Relaxed structures: HfCrP

Films of HfCrP with (10-10) faces were cut to different thicknesses. Each has the bulk's composition, and bare surfaces. Indices refer to the conventional cell of the ordered crystal (P-62m). The in-plane lattice was held at the bulk's, and all atoms relaxed.

HfCrP (P-62m), relaxed in PBEsol:
{"group": "P-62m", "cell": {"a": 6.556, "c": 3.351}, "sites": [["Cr", "3g", 0, 0.248, 0.5], ["Hf", "3f", 0, 0.5949, 0], ["P", "1a", 0, 0, 0], ["P", "2d", "1/3", "2/3", 0.5]]}

The (10-10) surface of HfCrP (P-62m), 5.7 Å film, spin-polarized, relaxed in PBEsol:
9
Lattice="6.5559 0 0 0 3.3512 0 0 0 17.5994" pbc="T T F"
Hf 4.614 0 6.608
P 0.03 1.676 6.901
Cr 2.475 1.676 7.365
Hf 0.618 0 8.8
P 3.222 0 8.8
Cr 4.866 1.676 8.8
Cr 2.475 1.676 10.234
P 0.03 1.676 10.698
Hf 4.614 0 10.992

The (10-10) surface of HfCrP (P-62m), 11.4 Å film, spin-polarized, relaxed in PBEsol:
18
Lattice="6.5559 0 0 0 3.3512 0 0 0 23.2769" pbc="T T F"
Hf 4.637 0 6.603
P 0.045 1.676 6.907
Cr 2.47 1.676 7.359
Hf 0.614 0 8.834
P 3.255 0 8.799
Cr 4.888 1.676 8.77
Cr 2.451 1.676 10.2
P 6.549 1.676 10.701
Hf 4.592 0 11.085
Hf 1.314 0 12.192
P 3.272 1.676 12.576
Cr 5.729 1.676 13.076
Hf 3.892 0 14.443
P 6.533 0 14.477
Cr 1.61 1.676 14.506
Cr 5.748 1.676 15.918
P 3.323 1.676 16.37
Hf 1.359 0 16.674

The (10-10) surface of HfCrP (P-62m), 17.0 Å film, spin-polarized, relaxed in PBEsol:
27
Lattice="6.5559 0 0 0 3.3512 0 0 0 28.9544" pbc="T T F"
Hf 4.642 0 6.603
P 0.052 1.676 6.907
Cr 2.477 1.676 7.36
Hf 0.622 0 8.833
P 3.263 0 8.802
Cr 4.895 1.676 8.77
Cr 2.456 1.676 10.196
P 6.552 1.676 10.701
Hf 4.594 0 11.097
Hf 1.319 0 12.191
P 3.269 1.676 12.585
Cr 5.731 1.676 13.065
Hf 3.888 0 14.477
P 6.538 0 14.477
Cr 1.612 1.676 14.477
Cr 5.731 1.676 15.89
P 3.269 1.676 16.37
Hf 1.319 0 16.764
Hf 4.594 0 17.857
P 6.552 1.676 18.254
Cr 2.456 1.676 18.758
Hf 0.622 0 20.122
P 3.263 0 20.152
Cr 4.895 1.676 20.185
Cr 2.477 1.676 21.594
P 0.052 1.676 22.047
Hf 4.642 0 22.351

The (10-10) surface of HfCrP (P-62m), 22.7 Å film, spin-polarized, relaxed in PBEsol:
36
Lattice="6.5559 0 0 0 3.3512 0 0 0 34.632" pbc="T T F"
Hf 4.644 0 6.603
P 0.055 1.676 6.907
Cr 2.48 1.676 7.362
Hf 0.625 0 8.832
P 3.266 0 8.802
Cr 4.898 1.676 8.77
Cr 2.46 1.676 10.197
P 0 1.676 10.701
Hf 4.598 0 11.097
Hf 1.322 0 12.191
P 3.272 1.676 12.584
Cr 5.734 1.676 13.065
Hf 3.891 0 14.478
P 6.544 0 14.479
Cr 1.616 1.676 14.477
Cr 5.733 1.676 15.886
P 3.268 1.676 16.369
Hf 1.318 0 16.777
Hf 4.596 0 17.855
P 6.546 1.676 18.263
Cr 2.455 1.676 18.746
Hf 0.613 0 20.154
P 3.266 0 20.153
Cr 4.894 1.676 20.155
Cr 2.456 1.676 21.567
P 6.55 1.676 22.048
Hf 4.6 0 22.441
Hf 1.32 0 23.535
P 3.278 1.676 23.931
Cr 5.738 1.676 24.435
Hf 3.903 0 25.8
P 6.544 0 25.83
Cr 1.62 1.676 25.862
Cr 5.758 1.676 27.27
P 3.333 1.676 27.725
Hf 1.367 0 28.029
